Relaxed structures: Sn2SbCl

Films of Sn2SbCl with (11-20) faces were cut to different thicknesses. Each has the bulk's composition, and bare surfaces. Indices refer to the conventional cell of the ordered crystal (R-3m). On the cubic axes of the simpler crystal in which Cl and Sb aren't told apart, (11-20) is of the type {110}. The in-plane lattice was held at the bulk's, and all atoms relaxed.

The (11-20) surface of Sn2SbCl (R-3m), 4.5 Å film, relaxed in PBE (VASP):
8
Lattice="7.5077 -0.0146 0 -2.6676 7.2997 0 0 0 15.243" pbc="T T F"
Sb 3.754 -0.007 6.332
Cl -1.334 3.65 6.472
Sn 1.336 1.642 6.977
Sn 3.504 5.643 6.977
Sn 4.837 1.993 8.266
Sn 0.003 5.292 8.266
Cl 0 0 8.771
Sb 2.42 3.643 8.911

The (11-20) surface of Sn2SbCl (R-3m), 6.7 Å film, relaxed in PBE (VASP):
12
Lattice="7.5077 -0.0146 0 -2.6676 7.2997 0 0 0 17.4859" pbc="T T F"
Sb 3.754 -0.007 6.468
Sn 1.415 1.716 6.629
Sn 3.425 5.569 6.629
Cl -1.334 3.65 6.878
Cl 0 0 8.743
Sn 4.801 1.807 8.743
Sb 2.42 3.643 8.743
Sn 0.039 5.478 8.743
Cl -1.334 3.65 10.608
Sn 1.415 1.716 10.856
Sn 3.425 5.569 10.856
Sb 3.754 -0.007 11.018

The (11-20) surface of Sn2SbCl (R-3m), 9.0 Å film, relaxed in PBE (VASP):
16
Lattice="7.5077 -0.0146 0 -2.6676 7.2997 0 0 0 19.7288" pbc="T T F"
Sb 3.754 -0.007 6.232
Cl -1.334 3.65 6.692
Sn 1.324 1.7 6.756
Sn 3.516 5.585 6.756
Sn 4.783 1.757 8.388
Sn 0.057 5.529 8.388
Cl 0 0 8.51
Sb 2.42 3.643 8.766
Sb 3.754 -0.007 10.963
Cl -1.334 3.65 11.219
Sn 1.39 1.879 11.341
Sn 3.45 5.406 11.341
Cl 0 0 13.037
Sn 4.85 1.936 12.973
Sn -0.01 5.35 12.973
Sb 2.42 3.643 13.497
